Relaxed structures: MgScIr2Ga2

Films of MgScIr2Ga2 with (11-20) faces were cut to different thicknesses. Each has the bulk's composition, and bare surfaces. The in-plane lattice was held at the bulk's, and all atoms relaxed.

MgScIr2Ga2 (P-3m1), relaxed in PBEsol:
{"group": "P-3m1", "cell": {"a": 4.346, "c": 5.655}, "sites": [["Ga", "2d", "1/3", "2/3", 0.7734], ["Ir", "2d", "1/3", "2/3", 0.2946], ["Mg", "1b", 0, 0, 0.5], ["Sc", "1a", 0, 0, 0]]}

The (11-20) surface of MgScIr2Ga2 (P-3m1), 4.3 Å film, relaxed in r2SCAN:
12
Lattice="5.7881 0 0 0 7.5219 0 0 0 15.1729" pbc="T T F"
Ga 1.614 0.945 6.098
Mg 2.894 3.761 6.119
Ga 4.174 6.577 6.098
Ir 3.996 1.43 6.919
Ir 1.792 6.092 6.919
Sc 0 3.761 6.996
Sc 0 0 8.177
Ir 1.792 2.331 8.254
Ir 3.996 5.191 8.254
Mg 2.894 0 9.054
Ga 4.174 2.816 9.075
Ga 1.614 4.706 9.075

The (11-20) surface of MgScIr2Ga2 (P-3m1), 4.3 Å film, relaxed in PBEsol:
12
Lattice="5.6551 0 0 0 7.527 0 0 0 15.1729" pbc="T T F"
Ga 1.398 1.021 6.121
Mg 2.828 3.763 6.089
Ga 4.257 6.506 6.121
Ir 3.883 1.357 6.904
Sc 0 3.763 6.917
Ir 1.772 6.17 6.904
Sc 0 0 8.255
Ir 1.772 2.407 8.269
Ir 3.883 5.12 8.269
Mg 2.828 0 9.084
Ga 4.257 2.743 9.052
Ga 1.398 4.784 9.052

The (11-20) surface of MgScIr2Ga2 (P-3m1), 6.5 Å film, relaxed in r2SCAN:
18
Lattice="5.7881 0 0 0 7.5219 0 0 0 17.3458" pbc="T T F"
Mg 2.894 3.761 6.342
Ga 1.135 1.176 6.365
Ga 4.653 6.345 6.365
Ir 4.264 1.295 6.576
Ir 1.524 6.227 6.576
Sc 0 3.761 6.869
Sc 0 0 8.673
Mg 2.894 0 8.673
Ir 1.552 2.456 8.673
Ga 4.073 2.492 8.673
Ga 1.715 5.03 8.673
Ir 4.236 5.065 8.673
Sc 0 3.761 10.476
Ir 4.264 1.295 10.769
Ir 1.524 6.227 10.769
Ga 1.135 1.176 10.981
Mg 2.894 3.761 11.004
Ga 4.653 6.345 10.981

The (11-20) surface of MgScIr2Ga2 (P-3m1), 6.5 Å film, relaxed in PBEsol:
18
Lattice="5.6551 0 0 0 7.527 0 0 0 17.3458" pbc="T T F"
Ga 1.114 1.168 6.34
Mg 2.828 3.763 6.32
Ga 4.541 6.358 6.34
Ir 4.005 1.259 6.584
Ir 1.65 6.268 6.584
Sc 0 3.763 6.843
Sc 0 0 8.673
Mg 2.828 0 8.673
Ir 1.507 2.462 8.673
Ga 4.068 2.488 8.673
Ga 1.587 5.039 8.673
Ir 4.148 5.065 8.673
Sc 0 3.763 10.503
Ir 4.005 1.259 10.761
Ir 1.65 6.268 10.761
Ga 1.114 1.168 11.006
Mg 2.828 3.763 11.026
Ga 4.541 6.358 11.006

The (11-20) surface of MgScIr2Ga2 (P-3m1), 8.7 Å film, relaxed in r2SCAN:
24
Lattice="5.7881 0 0 0 7.5219 0 0 0 19.5187" pbc="T T F"
Mg 2.894 3.761 6.23
Ga 1.461 1.132 6.283
Ga 4.327 6.39 6.283
Ir 4.031 1.313 6.714
Ir 1.757 6.209 6.714
Sc 0 3.761 6.814
Sc 0 0 8.46
Ir 1.711 2.517 8.495
Ir 4.077 5.005 8.495
Mg 2.894 0 8.761
Ga 4.394 2.48 8.845
Ga 1.394 5.042 8.845
Ga 1.394 1.281 10.674
Ga 4.394 6.241 10.674
Mg 2.894 3.761 10.758
Ir 4.077 1.244 11.024
Ir 1.711 6.278 11.024
Sc 0 3.761 11.059
Sc 0 0 12.705
Ir 1.757 2.448 12.805
Ir 4.031 5.074 12.805
Ga 4.327 2.629 13.235
Ga 1.461 4.893 13.235
Mg 2.894 0 13.289

The (11-20) surface of MgScIr2Ga2 (P-3m1), 8.7 Å film, relaxed in PBEsol:
24
Lattice="5.6551 0 0 0 7.527 0 0 0 19.5187" pbc="T T F"
Mg 2.828 3.763 6.197
Ga 1.307 1.127 6.258
Ga 4.348 6.4 6.258
Ir 3.922 1.3 6.723
Ir 1.733 6.227 6.723
Sc 0 3.763 6.787
Sc 0 0 8.466
Ir 1.664 2.511 8.486
Ir 3.991 5.016 8.486
Mg 2.828 0 8.794
Ga 4.361 2.487 8.842
Ga 1.294 5.04 8.842
Ga 1.294 1.277 10.677
Mg 2.828 3.763 10.724
Ga 4.361 6.25 10.677
Ir 3.991 1.253 11.033
Ir 1.664 6.274 11.033
Sc 0 3.763 11.053
Sc 0 0 12.731
Ir 1.733 2.464 12.796
Ir 3.922 5.063 12.796
Mg 2.828 0 13.322
Ga 4.348 2.636 13.261
Ga 1.307 4.891 13.261
